Relaxed structures: Ti2TaNbO8

Biaxial strain was applied to Ti2TaNbO8 in the (100) plane. Positive strain is tensile. Indices refer to the conventional cell of the ordered crystal (Pm). The atoms and the rest of the lattice relaxed, so that the only stress is the imposed one.

Ti2TaNbO8 (Pm), +0.8% biaxial strain in the (100) plane, relaxed in PBEsol (VASP):
{"group": "Pm", "cell": {"a": 4.678, "b": 2.986, "c": 9.553, "beta": 90.07}, "sites": [["Nb", "1a", 0.991, 0, 0.1353], ["O", "1a", 0.2888, 0, 0.9711], ["O", "1a", 0.3053, 0, 0.4732], ["O", "1a", 0.7035, 0, 0.2819], ["O", "1a", 0.7052, 0, 0.7732], ["O", "1b", 0.1992, 0.5, 0.7197], ["O", "1b", 0.2167, 0.5, 0.2278], ["O", "1b", 0.785, 0.5, 0.0243], ["O", "1b", 0.8072, 0.5, 0.5296], ["Ta", "1b", 0.4934, 0.5, 0.8671], ["Ti", "1a", 0.0041, 0, 0.6138], ["Ti", "1b", 0.5006, 0.5, 0.3832]]}

Ti2TaNbO8 (Pm), +1.6% biaxial strain in the (100) plane, relaxed in PBEsol (VASP):
{"group": "Pm", "cell": {"a": 4.627, "b": 3.009, "c": 9.629, "beta": 90.09}, "sites": [["Nb", "1a", 0.991, 0, 0.1354], ["O", "1a", 0.2873, 0, 0.9688], ["O", "1a", 0.3017, 0, 0.4713], ["O", "1a", 0.7069, 0, 0.2833], ["O", "1a", 0.7071, 0, 0.776], ["O", "1b", 0.202, 0.5, 0.7184], ["O", "1b", 0.22, 0.5, 0.2255], ["O", "1b", 0.7834, 0.5, 0.026], ["O", "1b", 0.8033, 0.5, 0.5319], ["Ta", "1b", 0.4934, 0.5, 0.8671], ["Ti", "1a", 0.004, 0, 0.6132], ["Ti", "1b", 0.5, 0.5, 0.383]]}

Ti2TaNbO8 (Pm), +2.4% biaxial strain in the (100) plane, relaxed in PBEsol (VASP):
{"group": "Pm", "cell": {"a": 4.578, "b": 3.033, "c": 9.704, "beta": 90.12}, "sites": [["Nb", "1a", 0.991, 0, 0.1356], ["O", "1a", 0.2862, 0, 0.9672], ["O", "1a", 0.299, 0, 0.4698], ["O", "1a", 0.7083, 0, 0.7783], ["O", "1a", 0.7091, 0, 0.2841], ["O", "1b", 0.204, 0.5, 0.7177], ["O", "1b", 0.2221, 0.5, 0.2237], ["O", "1b", 0.7824, 0.5, 0.0272], ["O", "1b", 0.8006, 0.5, 0.5334], ["Ta", "1b", 0.4936, 0.5, 0.8673], ["Ti", "1a", 0.0039, 0, 0.6128], ["Ti", "1b", 0.4998, 0.5, 0.383]]}

Ti2TaNbO8 (Pm), +2.4% biaxial strain in the (100) plane, other dimensions held, relaxed in PBEsol (VASP):
{"group": "Pm", "cell": {"a": 4.727, "b": 3.033, "c": 9.704, "beta": 90.07}, "sites": [["Nb", "1a", 0.9877, 0, 0.1358], ["O", "1a", 0.2935, 0, 0.9697], ["O", "1a", 0.3066, 0, 0.4725], ["O", "1a", 0.6981, 0, 0.7768], ["O", "1a", 0.7032, 0, 0.2806], ["O", "1b", 0.2008, 0.5, 0.7207], ["O", "1b", 0.2124, 0.5, 0.2267], ["O", "1b", 0.7871, 0.5, 0.0244], ["O", "1b", 0.8112, 0.5, 0.531], ["Ta", "1b", 0.4921, 0.5, 0.8675], ["Ti", "1a", 0.0076, 0, 0.6122], ["Ti", "1b", 0.4997, 0.5, 0.3822]]}
